Computed properties of TaSn2S2Se4 (P3m1)

The starting structure is that of SnSe2 (P-3m1), with 1/3 of the Se replaced by S and 1/3 of the Sn replaced by Ta in one ordered arrangement.

Structure relaxed by r2SCAN+rVV10 in the program VASP. Also run on that structure: the hybrid HSE06 (VASP). Relaxed separately: rev-vdW-DF2 (VASP).

Computing times, on virtual CPUs of a shared Intel Xeon server
Method | k-points | One run
r2SCAN+rVV10 (VASP) | 11×11×2 | 6.2 min on 4 CPUs
rev-vdW-DF2 (VASP) | 11×11×2 | 5 min on 1 CPU
TASK (VASP) | 11×11×2 | 33 min on 1 CPU
SCAN (VASP) | 11×11×2 | 14 min on 1 CPU
HSE06 (VASP) | 10×10×2 | 13 min on 16 CPUs
One run is the wall time to compute the 9-atom cell from scratch, at fixed geometry with those k-points, plus any analysis of its bands, orbitals and charges, which differs between methods. HSE06 (VASP) takes its exact exchange from every second k-point along each axis.

The formation energy's elemental references include the S8 molecule. HSE06 tends to make a metal's bands too wide and its moments too large, so a GGA is often nearer to measurement. The density of states is a broadened average over interpolated bands, and can be 20% or more from the value at the Fermi level itself.

The crystal is trigonal (P3m1). Its primitive cell in POSCAR format:
TaSn2S2Se4
1.0
3.6733 0 0
-1.8367 3.1812 0
0 0 18.4617
S Se Sn Ta
2 4 2 1
Direct
0.3333 0.6667 0.4128
0.6667 0.3333 0.9191
0.6667 0.3333 0.2536
0.3333 0.6667 0.0866
0.6667 0.3333 0.5753
0.3333 0.6667 0.7516
0 0 0.9986
0 0 0.6635
0 0 0.3389

Property | r2SCAN+rVV10 | HSE06 | rev-vdW-DF2
Formation energy (eV/atom) | −0.618 | n/a | −0.521
Volume per atom (Å³) | 23.97 | n/a | 23.82
Density of states at E_F (states/eV per atom) | 0.27 | 0.19 | 0.30

It has no band gap in r2SCAN+rVV10, and the states at the Fermi level are mainly Ta d. It has none in HSE06 either.